Relaxed structures: Rb4SSe

Biaxial strain was applied to Rb4SSe in the (001) plane. Positive strain is tensile. The atoms and the rest of the lattice relaxed, so that the only stress is the imposed one.

Rb4SSe (P4/mmm), relaxed in WC (GPAW):
{"group": "P4/mmm", "cell": {"a": 5.529, "c": 7.836}, "sites": [["Rb", "4i", 0, 0.5, 0.2568], ["S", "1d", 0.5, 0.5, 0.5], ["Se", "1a", 0, 0, 0]]}

Rb4SSe (P4/mmm), relaxed in HSE03+SOC (our DFT code):
{"group": "P4/mmm", "cell": {"a": 5.602, "c": 7.937}, "sites": [["Rb", "4i", 0, 0.5, 0.2567], ["S", "1d", 0.5, 0.5, 0.5], ["Se", "1a", 0, 0, 0]]}

Rb4SSe (P4/mmm), relaxed in vdW-DF-cx (SIESTA):
{"group": "P4/mmm", "cell": {"a": 5.54, "c": 7.858}, "sites": [["Rb", "4i", 0, 0.5, 0.257], ["S", "1d", 0.5, 0.5, 0.5], ["Se", "1a", 0, 0, 0]]}

Rb4SSe (P4/mmm), -1% biaxial strain in the (001) plane, relaxed in r2SCAN (our DFT code):
{"group": "P4/mmm", "cell": {"a": 5.533, "c": 7.981}, "sites": [["Rb", "4i", 0, 0.5, 0.2571], ["S", "1d", 0.5, 0.5, 0.5], ["Se", "1a", 0, 0, 0]]}

Rb4SSe (P4/mmm), -1% biaxial strain in the (001) plane, relaxed in PBEsol (VASP):
{"group": "P4/mmm", "cell": {"a": 5.468, "c": 7.884}, "sites": [["Rb", "4i", 0, 0.5, 0.257], ["S", "1d", 0.5, 0.5, 0.5], ["Se", "1a", 0, 0, 0]]}

Rb4SSe (P4/mmm), -1% biaxial strain in the (001) plane, relaxed in WC (GPAW):
{"group": "P4/mmm", "cell": {"a": 5.474, "c": 7.89}, "sites": [["Rb", "4i", 0, 0.5, 0.2569], ["S", "1d", 0.5, 0.5, 0.5], ["Se", "1a", 0, 0, 0]]}

Rb4SSe (P4/mmm), -1% biaxial strain in the (001) plane, relaxed in GAM (VASP):
{"group": "P4/mmm", "cell": {"a": 5.605, "c": 8.077}, "sites": [["Rb", "4i", 0, 0.5, 0.258], ["S", "1d", 0.5, 0.5, 0.5], ["Se", "1a", 0, 0, 0]]}

Rb4SSe (P4/mmm), -1% biaxial strain in the (001) plane, relaxed in HSE06 (VASP):
{"group": "P4/mmm", "cell": {"a": 5.544, "c": 7.99}, "sites": [["Rb", "4i", 0, 0.5, 0.2568], ["S", "1d", 0.5, 0.5, 0.5], ["Se", "1a", 0, 0, 0]]}

Rb4SSe (P4/mmm), -1% biaxial strain in the (001) plane, relaxed in HSE03+SOC (our DFT code):
{"group": "P4/mmm", "cell": {"a": 5.546, "c": 7.991}, "sites": [["Rb", "4i", 0, 0.5, 0.2569], ["S", "1d", 0.5, 0.5, 0.5], ["Se", "1a", 0, 0, 0]]}

Rb4SSe (P4/mmm), -1% biaxial strain in the (001) plane, relaxed in vdW-DF-cx (SIESTA):
{"group": "P4/mmm", "cell": {"a": 5.485, "c": 7.912}, "sites": [["Rb", "4i", 0, 0.5, 0.2571], ["S", "1d", 0.5, 0.5, 0.5], ["Se", "1a", 0, 0, 0]]}

Rb4SSe (P4/mmm), -0.5% biaxial strain in the (001) plane, relaxed in r2SCAN (our DFT code):
{"group": "P4/mmm", "cell": {"a": 5.561, "c": 7.95}, "sites": [["Rb", "4i", 0, 0.5, 0.257], ["S", "1d", 0.5, 0.5, 0.5], ["Se", "1a", 0, 0, 0]]}

Rb4SSe (P4/mmm), -0.5% biaxial strain in the (001) plane, relaxed in PBEsol (VASP):
{"group": "P4/mmm", "cell": {"a": 5.496, "c": 7.855}, "sites": [["Rb", "4i", 0, 0.5, 0.2569], ["S", "1d", 0.5, 0.5, 0.5], ["Se", "1a", 0, 0, 0]]}

Rb4SSe (P4/mmm), -0.5% biaxial strain in the (001) plane, relaxed in WC (GPAW):
{"group": "P4/mmm", "cell": {"a": 5.502, "c": 7.863}, "sites": [["Rb", "4i", 0, 0.5, 0.2569], ["S", "1d", 0.5, 0.5, 0.5], ["Se", "1a", 0, 0, 0]]}

Rb4SSe (P4/mmm), -0.5% biaxial strain in the (001) plane, relaxed in GAM (VASP):
{"group": "P4/mmm", "cell": {"a": 5.633, "c": 8.05}, "sites": [["Rb", "4i", 0, 0.5, 0.258], ["S", "1d", 0.5, 0.5, 0.5], ["Se", "1a", 0, 0, 0]]}

Rb4SSe (P4/mmm), -0.5% biaxial strain in the (001) plane, relaxed in HSE06 (VASP):
{"group": "P4/mmm", "cell": {"a": 5.572, "c": 7.962}, "sites": [["Rb", "4i", 0, 0.5, 0.2567], ["S", "1d", 0.5, 0.5, 0.5], ["Se", "1a", 0, 0, 0]]}

Rb4SSe (P4/mmm), -0.5% biaxial strain in the (001) plane, relaxed in HSE03+SOC (our DFT code):
{"group": "P4/mmm", "cell": {"a": 5.574, "c": 7.964}, "sites": [["Rb", "4i", 0, 0.5, 0.2568], ["S", "1d", 0.5, 0.5, 0.5], ["Se", "1a", 0, 0, 0]]}

Rb4SSe (P4/mmm), -0.5% biaxial strain in the (001) plane, relaxed in vdW-DF-cx (SIESTA):
{"group": "P4/mmm", "cell": {"a": 5.512, "c": 7.885}, "sites": [["Rb", "4i", 0, 0.5, 0.257], ["S", "1d", 0.5, 0.5, 0.5], ["Se", "1a", 0, 0, 0]]}

Rb4SSe (P4/mmm), +0.5% biaxial strain in the (001) plane, relaxed in r2SCAN (our DFT code):
{"group": "P4/mmm", "cell": {"a": 5.617, "c": 7.89}, "sites": [["Rb", "4i", 0, 0.5, 0.2569], ["S", "1d", 0.5, 0.5, 0.5], ["Se", "1a", 0, 0, 0]]}

Rb4SSe (P4/mmm), +0.5% biaxial strain in the (001) plane, relaxed in PBEsol (VASP):
{"group": "P4/mmm", "cell": {"a": 5.551, "c": 7.801}, "sites": [["Rb", "4i", 0, 0.5, 0.2568], ["S", "1d", 0.5, 0.5, 0.5], ["Se", "1a", 0, 0, 0]]}

Rb4SSe (P4/mmm), +0.5% biaxial strain in the (001) plane, relaxed in WC (GPAW):
{"group": "P4/mmm", "cell": {"a": 5.557, "c": 7.809}, "sites": [["Rb", "4i", 0, 0.5, 0.2567], ["S", "1d", 0.5, 0.5, 0.5], ["Se", "1a", 0, 0, 0]]}

Rb4SSe (P4/mmm), +0.5% biaxial strain in the (001) plane, relaxed in GAM (VASP):
{"group": "P4/mmm", "cell": {"a": 5.69, "c": 7.997}, "sites": [["Rb", "4i", 0, 0.5, 0.2578], ["S", "1d", 0.5, 0.5, 0.5], ["Se", "1a", 0, 0, 0]]}

Rb4SSe (P4/mmm), +0.5% biaxial strain in the (001) plane, relaxed in HSE06 (VASP):
{"group": "P4/mmm", "cell": {"a": 5.628, "c": 7.909}, "sites": [["Rb", "4i", 0, 0.5, 0.2565], ["S", "1d", 0.5, 0.5, 0.5], ["Se", "1a", 0, 0, 0]]}

Rb4SSe (P4/mmm), +0.5% biaxial strain in the (001) plane, relaxed in HSE03+SOC (our DFT code):
{"group": "P4/mmm", "cell": {"a": 5.63, "c": 7.911}, "sites": [["Rb", "4i", 0, 0.5, 0.2567], ["S", "1d", 0.5, 0.5, 0.5], ["Se", "1a", 0, 0, 0]]}

Rb4SSe (P4/mmm), +0.5% biaxial strain in the (001) plane, relaxed in vdW-DF-cx (SIESTA):
{"group": "P4/mmm", "cell": {"a": 5.568, "c": 7.828}, "sites": [["Rb", "4i", 0, 0.5, 0.257], ["S", "1d", 0.5, 0.5, 0.5], ["Se", "1a", 0, 0, 0]]}

Rb4SSe (P4/mmm), +1% biaxial strain in the (001) plane, relaxed in r2SCAN (our DFT code):
{"group": "P4/mmm", "cell": {"a": 5.645, "c": 7.861}, "sites": [["Rb", "4i", 0, 0.5, 0.2568], ["S", "1d", 0.5, 0.5, 0.5], ["Se", "1a", 0, 0, 0]]}

Rb4SSe (P4/mmm), +1% biaxial strain in the (001) plane, relaxed in PBEsol (VASP):
{"group": "P4/mmm", "cell": {"a": 5.579, "c": 7.774}, "sites": [["Rb", "4i", 0, 0.5, 0.2567], ["S", "1d", 0.5, 0.5, 0.5], ["Se", "1a", 0, 0, 0]]}

Rb4SSe (P4/mmm), +1% biaxial strain in the (001) plane, relaxed in WC (GPAW):
{"group": "P4/mmm", "cell": {"a": 5.585, "c": 7.784}, "sites": [["Rb", "4i", 0, 0.5, 0.2566], ["S", "1d", 0.5, 0.5, 0.5], ["Se", "1a", 0, 0, 0]]}

Rb4SSe (P4/mmm), +1% biaxial strain in the (001) plane, relaxed in GAM (VASP):
{"group": "P4/mmm", "cell": {"a": 5.718, "c": 7.971}, "sites": [["Rb", "4i", 0, 0.5, 0.2578], ["S", "1d", 0.5, 0.5, 0.5], ["Se", "1a", 0, 0, 0]]}

Rb4SSe (P4/mmm), +1% biaxial strain in the (001) plane, relaxed in HSE06 (VASP):
{"group": "P4/mmm", "cell": {"a": 5.656, "c": 7.883}, "sites": [["Rb", "4i", 0, 0.5, 0.2565], ["S", "1d", 0.5, 0.5, 0.5], ["Se", "1a", 0, 0, 0]]}

Rb4SSe (P4/mmm), +1% biaxial strain in the (001) plane, relaxed in HSE03+SOC (our DFT code):
{"group": "P4/mmm", "cell": {"a": 5.658, "c": 7.886}, "sites": [["Rb", "4i", 0, 0.5, 0.2566], ["S", "1d", 0.5, 0.5, 0.5], ["Se", "1a", 0, 0, 0]]}

Rb4SSe (P4/mmm), +1% biaxial strain in the (001) plane, relaxed in vdW-DF-cx (SIESTA):
{"group": "P4/mmm", "cell": {"a": 5.596, "c": 7.796}, "sites": [["Rb", "4i", 0, 0.5, 0.2569], ["S", "1d", 0.5, 0.5, 0.5], ["Se", "1a", 0, 0, 0]]}

Rb4SSe (P4/mmm), +1% biaxial strain in the (001) plane, other dimensions held, relaxed in r2SCAN (our DFT code):
{"group": "P4/mmm", "cell": {"a": 5.645, "c": 7.92}, "sites": [["Rb", "4i", 0, 0.5, 0.2568], ["S", "1d", 0.5, 0.5, 0.5], ["Se", "1a", 0, 0, 0]]}

Rb4SSe (P4/mmm), +1% biaxial strain in the (001) plane, other dimensions held, relaxed in PBEsol (VASP):
{"group": "P4/mmm", "cell": {"a": 5.579, "c": 7.828}, "sites": [["Rb", "4i", 0, 0.5, 0.2567], ["S", "1d", 0.5, 0.5, 0.5], ["Se", "1a", 0, 0, 0]]}

Rb4SSe (P4/mmm), +1% biaxial strain in the (001) plane, other dimensions held, relaxed in WC (GPAW):
{"group": "P4/mmm", "cell": {"a": 5.585, "c": 7.836}, "sites": [["Rb", "4i", 0, 0.5, 0.2566], ["S", "1d", 0.5, 0.5, 0.5], ["Se", "1a", 0, 0, 0]]}

Rb4SSe (P4/mmm), +1% biaxial strain in the (001) plane, other dimensions held, relaxed in GAM (VASP):
{"group": "P4/mmm", "cell": {"a": 5.718, "c": 8.024}, "sites": [["Rb", "4i", 0, 0.5, 0.2578], ["S", "1d", 0.5, 0.5, 0.5], ["Se", "1a", 0, 0, 0]]}

Rb4SSe (P4/mmm), +1% biaxial strain in the (001) plane, other dimensions held, relaxed in HSE06 (VASP):
{"group": "P4/mmm", "cell": {"a": 5.656, "c": 7.934}, "sites": [["Rb", "4i", 0, 0.5, 0.2565], ["S", "1d", 0.5, 0.5, 0.5], ["Se", "1a", 0, 0, 0]]}

Rb4SSe (P4/mmm), +1% biaxial strain in the (001) plane, other dimensions held, relaxed in HSE03+SOC (our DFT code):
{"group": "P4/mmm", "cell": {"a": 5.658, "c": 7.937}, "sites": [["Rb", "4i", 0, 0.5, 0.2566], ["S", "1d", 0.5, 0.5, 0.5], ["Se", "1a", 0, 0, 0]]}

Rb4SSe (P4/mmm), +1% biaxial strain in the (001) plane, other dimensions held, relaxed in vdW-DF-cx (SIESTA):
{"group": "P4/mmm", "cell": {"a": 5.596, "c": 7.858}, "sites": [["Rb", "4i", 0, 0.5, 0.2568], ["S", "1d", 0.5, 0.5, 0.5], ["Se", "1a", 0, 0, 0]]}
